Relaxed structures: Ag6InAl

One point defect at a time was put into Ag6InAl: Al vacancy; Ag vacancy (next to 8 Ag and 4 Al). The perfect cell has 32 atoms. Its lattice was held, and the atoms relaxed.

Ag6InAl (P4/mmm), relaxed in r2SCAN:
{"group": "P4/mmm", "cell": {"a": 4.133, "c": 8.198}, "sites": [["Ag", "1a", 0, 0, 0], ["Ag", "1b", 0, 0, 0.5], ["Ag", "4i", 0, 0.5, 0.2604], ["Al", "1d", 0.5, 0.5, 0.5], ["In", "1c", 0.5, 0.5, 0]]}

Ag6InAl (P4/mmm), relaxed in PBEsol:
{"group": "P4/mmm", "cell": {"a": 4.091, "c": 8.117}, "sites": [["Ag", "1a", 0, 0, 0], ["Ag", "1b", 0, 0, 0.5], ["Ag", "4i", 0, 0.5, 0.2597], ["Al", "1d", 0.5, 0.5, 0.5], ["In", "1c", 0.5, 0.5, 0]]}

Ag6InAl (P4/mmm), relaxed in r2SCAN+rVV10+SOC:
{"group": "P4/mmm", "cell": {"a": 4.102, "c": 8.163}, "sites": [["Ag", "1a", 0, 0, 0], ["Ag", "1b", 0, 0, 0.5], ["Ag", "4i", 0, 0.5, 0.2598], ["Al", "1d", 0.5, 0.5, 0.5], ["In", "1c", 0.5, 0.5, 0]]}

A neutral Al vacancy in Ag6InAl (P4/mmm), 32-atom cell, relaxed in r2SCAN:
{"group": "I4/mmm", "cell": {"a": 8.265, "c": 16.396}, "sites": [["Ag", "8f", 0.25, 0.25, 0.25], ["Ag", "8h", 0.2485, 0.2485, 0], ["Ag", "16n", 0, 0.2481, 0.121], ["Ag", "16n", 0, 0.2512, 0.3822], ["Al", "2a", 0, 0, 0], ["Al", "4c", 0, 0.5, 0], ["In", "4d", 0, 0.5, 0.25], ["In", "4e", 0, 0, 0.2553]]}

A neutral Al vacancy in Ag6InAl (P4/mmm), 32-atom cell, relaxed in PBEsol:
{"group": "I4/mmm", "cell": {"a": 8.181, "c": 16.234}, "sites": [["Ag", "8f", 0.25, 0.25, 0.25], ["Ag", "8h", 0.2492, 0.2492, 0], ["Ag", "16n", 0, 0.2485, 0.1211], ["Ag", "16n", 0, 0.2506, 0.3816], ["Al", "2a", 0, 0, 0], ["Al", "4c", 0, 0.5, 0], ["In", "4d", 0, 0.5, 0.25], ["In", "4e", 0, 0, 0.2543]]}

A neutral Al vacancy in Ag6InAl (P4/mmm), 32-atom cell, relaxed in r2SCAN+rVV10+SOC:
{"group": "I4/mmm", "cell": {"a": 8.204, "c": 16.325}, "sites": [["Ag", "8f", 0.25, 0.25, 0.25], ["Ag", "8h", 0.2492, 0.2492, 0], ["Ag", "16n", 0, 0.2485, 0.1211], ["Ag", "16n", 0, 0.2503, 0.3818], ["Al", "2a", 0, 0, 0], ["Al", "4c", 0, 0.5, 0], ["In", "4d", 0, 0.5, 0.25], ["In", "4e", 0, 0, 0.2544]]}

A neutral Ag vacancy (next to 8 Ag and 4 Al) in Ag6InAl (P4/mmm), 32-atom cell, relaxed in r2SCAN:
{"group": "I4/mmm", "cell": {"a": 8.265, "c": 16.396}, "sites": [["Ag", "2b", 0, 0, 0.5], ["Ag", "4c", 0, 0.5, 0], ["Ag", "4d", 0, 0.5, 0.25], ["Ag", "4e", 0, 0, 0.2444], ["Ag", "16n", 0, 0.2432, 0.1125], ["Ag", "16n", 0, 0.2508, 0.3779], ["Al", "8h", 0.2445, 0.2445, 0.5], ["In", "8f", 0.25, 0.25, 0.25]]}

A neutral Ag vacancy (next to 8 Ag and 4 Al) in Ag6InAl (P4/mmm), 32-atom cell, relaxed in PBEsol:
{"group": "I4/mmm", "cell": {"a": 8.181, "c": 16.234}, "sites": [["Ag", "2b", 0, 0, 0.5], ["Ag", "4c", 0, 0.5, 0], ["Ag", "4d", 0, 0.5, 0.25], ["Ag", "4e", 0, 0, 0.2448], ["Ag", "16n", 0, 0.2441, 0.1137], ["Ag", "16n", 0, 0.2506, 0.3779], ["Al", "8h", 0.2461, 0.2461, 0.5], ["In", "8f", 0.25, 0.25, 0.25]]}

A neutral Ag vacancy (next to 8 Ag and 4 Al) in Ag6InAl (P4/mmm), 32-atom cell, relaxed in r2SCAN+rVV10+SOC:
{"group": "I4/mmm", "cell": {"a": 8.204, "c": 16.325}, "sites": [["Ag", "2b", 0, 0, 0.5], ["Ag", "4c", 0, 0.5, 0], ["Ag", "4d", 0, 0.5, 0.25], ["Ag", "4e", 0, 0, 0.245], ["Ag", "16n", 0, 0.2437, 0.1134], ["Ag", "16n", 0, 0.2506, 0.3779], ["Al", "8h", 0.2458, 0.2458, 0.5], ["In", "8f", 0.25, 0.25, 0.25]]}
